Crystal record: As4SSe3I4 (Pm)

This crystal was derived from Sb4SSe3I4 (Pm; itself made from SbSeI by substitution) by replacing Sb by As.

Method
PBE+D3(BJ): plane-wave DFT (GPAW), gave the structure
PET-MAD-S 1.6+D3(BJ): machine-learned potential, relaxed for itself

Computing times, on virtual CPUs of a shared server
Method | k-points | One run
PBE+D3(BJ) (GPAW) | 3×7×3 | 3 min on 2 CPUs
PET-MAD-S 1.6+D3(BJ) | n/a | under 1 s on 1 CPU
One run is the wall time to compute the 12-atom cell from scratch, at fixed geometry with those k-points, plus any analysis of its bands, orbitals and charges, which differs between methods.

Spin-orbit coupling is left out of the properties listed below, though the crystal holds I. The formation energy's elemental references include the I2 molecule and the S8 molecule.

Structure
The crystal is monoclinic (Pm). Its primitive cell in fractional coordinates:
a, b, c = 8.45, 3.888, 10.098 Å; α, β, γ = 90°, 90.28°, 90°
S 0.6533 0 0.5366
Se 0.8338 0.5 0.0392
Se 0.1691 0 0.9605
Se 0.3303 0.5 0.4589
As 0.6032 0.5 0.3791
As 0.1031 0.5 0.1288
As 0.4016 0 0.6251
As 0.8986 0 0.871
I 0.0185 0.5 0.673
I 0.9753 0 0.3254
I 0.5266 0.5 0.8225
I 0.4865 0 0.18

Stability
At 0 K, PET-MAD-S 1.6+D3(BJ) finds it unstable, with imaginary vibration at the zone centre (down to 60i cm⁻¹).

Properties
Method | Band gap (eV) | Formation energy (eV/atom) | Volume per atom (Å³) | Harmonic-mean electron mass (m_e)
PBE+D3(BJ) | 0.99 | −0.333 | 27.65 | 0.237
PET-MAD-S 1.6+D3(BJ) | n/a | −0.307 | 28.71 | n/a

In PBE+D3(BJ) the gap is indirect; the valence edge is mainly I p and Se p; the conduction edge is mainly As p.